Relaxed structures: La3Zn2Ga

In La3Zn2Ga, every Ga atom was replaced by Si or Ge. Each began in the structure of La3Zn2Ga, and the atoms and the lattice relaxed within its symmetry.

La3Zn2Ga (Cmmm), relaxed in BEEF-vdW (VASP):
{"group": "Cmmm", "cell": {"a": 5.358, "b": 16.101, "c": 3.786}, "sites": [["Ga", "2c", 0, 0.5, 0.5], ["La", "2a", 0, 0, 0], ["La", "4i", 0, 0.3356, 0], ["Zn", "4j", 0, 0.1702, 0.5]]}

La3Zn2Ga (Cmmm), relaxed in HSE06 (our DFT code):
{"group": "Cmmm", "cell": {"a": 5.329, "b": 16.071, "c": 3.791}, "sites": [["Ga", "2c", 0, 0.5, 0.5], ["La", "2a", 0, 0, 0], ["La", "4i", 0, 0.3359, 0], ["Zn", "4j", 0, 0.172, 0.5]]}

La3Zn2Si (Cmmm), relaxed in BEEF-vdW (VASP):
{"group": "Cmmm", "cell": {"a": 5.23, "b": 15.974, "c": 3.815}, "sites": [["La", "2a", 0, 0, 0], ["La", "4i", 0, 0.3431, 0], ["Si", "2c", 0, 0.5, 0.5], ["Zn", "4j", 0, 0.1804, 0.5]]}

La3Zn2Si (Cmmm), relaxed in r2SCAN (our DFT code):
{"group": "Cmmm", "cell": {"a": 5.166, "b": 15.993, "c": 3.818}, "sites": [["La", "2a", 0, 0, 0], ["La", "4i", 0, 0.3428, 0], ["Si", "2c", 0, 0.5, 0.5], ["Zn", "4j", 0, 0.185, 0.5]]}

La3Zn2Si (Cmmm), relaxed in HSE06 (our DFT code):
{"group": "Cmmm", "cell": {"a": 5.286, "b": 16.178, "c": 3.708}, "sites": [["La", "2a", 0, 0, 0], ["La", "4i", 0, 0.3418, 0], ["Si", "2c", 0, 0.5, 0.5], ["Zn", "4j", 0, 0.1815, 0.5]]}

La3Zn2Ge (Cmmm), relaxed in BEEF-vdW (VASP):
{"group": "Cmmm", "cell": {"a": 5.248, "b": 16.006, "c": 3.864}, "sites": [["Ge", "2c", 0, 0.5, 0.5], ["La", "2a", 0, 0, 0], ["La", "4i", 0, 0.3399, 0], ["Zn", "4j", 0, 0.1789, 0.5]]}

La3Zn2Ge (Cmmm), relaxed in r2SCAN (our DFT code):
{"group": "Cmmm", "cell": {"a": 5.166, "b": 16.018, "c": 3.858}, "sites": [["Ge", "2c", 0, 0.5, 0.5], ["La", "2a", 0, 0, 0], ["La", "4i", 0, 0.3412, 0], ["Zn", "4j", 0, 0.185, 0.5]]}

La3Zn2Ge (Cmmm), relaxed in HSE06 (our DFT code):
{"group": "Cmmm", "cell": {"a": 5.196, "b": 16.081, "c": 3.863}, "sites": [["Ge", "2c", 0, 0.5, 0.5], ["La", "2a", 0, 0, 0], ["La", "4i", 0, 0.341, 0], ["Zn", "4j", 0, 0.1843, 0.5]]}

La3Zn2Si (Cmmm), held on the lattice of La3Zn2Ga, relaxed in PBEsol (our DFT code):
{"group": "Cmmm", "cell": {"a": 5.226, "b": 15.7, "c": 3.693}, "sites": [["La", "2a", 0, 0, 0], ["La", "4i", 0, 0.3409, 0], ["Si", "2c", 0, 0.5, 0.5], ["Zn", "4j", 0, 0.1781, 0.5]]}

La3Zn2Si (Cmmm), held on the lattice of La3Zn2Ga, relaxed in BEEF-vdW (VASP):
{"group": "Cmmm", "cell": {"a": 5.359, "b": 16.103, "c": 3.785}, "sites": [["La", "2a", 0, 0, 0], ["La", "4i", 0, 0.3425, 0], ["Si", "2c", 0, 0.5, 0.5], ["Zn", "4j", 0, 0.1787, 0.5]]}

La3Zn2Si (Cmmm), held on the lattice of La3Zn2Ga, relaxed in r2SCAN (our DFT code):
{"group": "Cmmm", "cell": {"a": 5.309, "b": 15.999, "c": 3.765}, "sites": [["La", "2a", 0, 0, 0], ["La", "4i", 0, 0.3418, 0], ["Si", "2c", 0, 0.5, 0.5], ["Zn", "4j", 0, 0.1817, 0.5]]}

La3Zn2Si (Cmmm), held on the lattice of La3Zn2Ga, relaxed in HSE06 (our DFT code):
{"group": "Cmmm", "cell": {"a": 5.329, "b": 16.071, "c": 3.791}, "sites": [["La", "2a", 0, 0, 0], ["La", "4i", 0, 0.3422, 0], ["Si", "2c", 0, 0.5, 0.5], ["Zn", "4j", 0, 0.1818, 0.5]]}
